Crystal record: LiCu2Ag2Zn4 (Immm)

This crystal was derived from AuAg4Zn4 (I4/mmm) by replacing Au by Li, then replacing 50% of the Ag by Cu in an ordered pattern.

How was it computed?
We optimised the atoms and lattice with plane-wave r2SCAN in our DFT code, keeping the symmetry. For comparison we relaxed it with the hybrid HSE06 (our DFT code) and PBEsol (our DFT code).

Computing times, on virtual CPUs of a shared AMD EPYC server
Method | k-points | One run
r2SCAN (our DFT code) | 8×8×8 | 84 s on 1 CPU
r2SCAN (VASP) | 8×8×8 | not given
PBEsol (our DFT code) | 8×8×8 | 66 s on 1 CPU
MN15-L (VASP) | 8×8×8 | not given
r2SCAN+SOC (our DFT code) | 8×8×8 | 85 s on 2 CPUs
HSE06 (our DFT code) | 8×8×8 | 47 s on 12 CPUs
HSE03 (our DFT code) | 8×8×8 | 52 s on 12 CPUs
One run is the wall time to compute the 9-atom cell from scratch, at fixed geometry with those k-points, plus any analysis of its bands, orbitals and charges, which differs between methods.

HSE06 tends to make a metal's bands too wide and its moments too large, so a GGA is often nearer to measurement. The density of states is a broadened average over interpolated bands, and can be 20% or more from the value at the Fermi level itself. The k-mesh alone can make changes of about 3% in the density of states, so its trend here is hardly resolved.

What does the calculation predict?
Method | Formation energy (eV/atom) | Volume per atom (Å³) | Density of states within 0.4 eV of E_F (states/eV per atom)
r2SCAN | −0.061 | 13.99 | 0.25
HSE06 | −0.084 | 14.57 | 0.23
PBEsol | −0.077 | 13.71 | 0.26

It has no band gap in r2SCAN. It has none in HSE06 or HSE03 either.

What is known of its stability?
At 0 K, the machine-learned potential SevenNet-0 finds no imaginary vibration in a supercell of 72 atoms. Its r2SCAN energy of mixing from LiAg4Zn4 and LiCu4Zn4 in the I4/mmm structure is +29 meV/atom.

Where are the atoms?
The crystal is orthorhombic (Immm). Its primitive cell in JSON:
{"lattice_angstrom": [[0.0, 0.0, -3.62], [4.2543, -4.0883, -1.81], [-4.2543, -4.0883, 1.81]], "species": ["Zn", "Zn", "Zn", "Zn", "Cu", "Cu", "Ag", "Ag", "Li"], "fractional": [[0.6739, 0.9886, 0.3363], [0.3261, 0.0114, 0.6637], [0.3261, 0.3363, 0.9886], [0.6739, 0.6637, 0.0114], [0.6791, 0.3209, 0.6791], [0.3209, 0.6791, 0.3209], [0.0, 0.6712, 0.6712], [0.0, 0.3288, 0.3288], [0.0, 0.0, 0.0]]}